Computed properties of Hf4TiS10 (C2/m)

The starting structure is that of HfS2 (P-3m1), with 1/5 of the Hf replaced by Ti in one ordered arrangement.

Method
Structure relaxed by PBE+D3(BJ) in the program VASP. Relaxed separately: the machine-learned potential PET-OMAD-S+D3(BJ).

Computing times, on virtual CPUs of a shared server
Method | k-points | One run
PBE+D3(BJ) (VASP) | 7×4×7 | 3.2 min on 8 CPUs
PET-OMAD-S+D3(BJ) | n/a | under 1 s on 1 CPU
One run is the wall time to compute the 15-atom cell from scratch, at fixed geometry with those k-points, plus any analysis of its bands, orbitals and charges, which differs between methods.

The formation energy's elemental references include the S8 molecule. In PBE+D3(BJ), the conduction edge lies off the points of symmetry and was only roughly located, which at times puts the electron mass 10% or more off.

Structure
The crystal is monoclinic (C2/m). Its primitive cell in POSCAR format:
Hf4TiS10
1.0
0 3.5591 0
-0.0022 0 5.7119
15.3825 -1.7795 -0.0054
S Ti Hf
10 1 4
Direct
0.7331 0.7449 0.4663
0.6653 0.2566 0.3306
0.3347 0.7434 0.6694
0.2669 0.2551 0.5337
0.9366 0.7464 0.8732
0.8682 0.2553 0.7365
0.5303 0.7533 0.0606
0.4697 0.2467 0.9394
0.1318 0.7447 0.2636
0.0634 0.2536 0.1268
0 0 0
0.1992 0.001 0.3985
0.8008 0.999 0.6015
0.4023 0.9999 0.8047
0.5977 0.0001 0.1953

Stability
At 0 K, PET-OMAD-S+D3(BJ) finds no imaginary vibration in a supercell of 60 atoms.

Properties
Property | Method and value
Band gap (eV) | PBE+D3(BJ) gives 0.40
Formation energy (eV/atom) | PBE+D3(BJ) gives −1.629, PET-OMAD-S+D3(BJ) gives −1.660
Volume per atom (Å³) | PBE+D3(BJ) gives 20.85, PET-OMAD-S+D3(BJ) gives 19.58
Bulk modulus (GPa) | PET-OMAD-S+D3(BJ) gives 50
Harmonic-mean electron mass (m_e) | PBE+D3(BJ) gives 0.764

In PBE+D3(BJ) the gap is indirect; the valence edge is mainly S p; the conduction edge is mainly Ti d.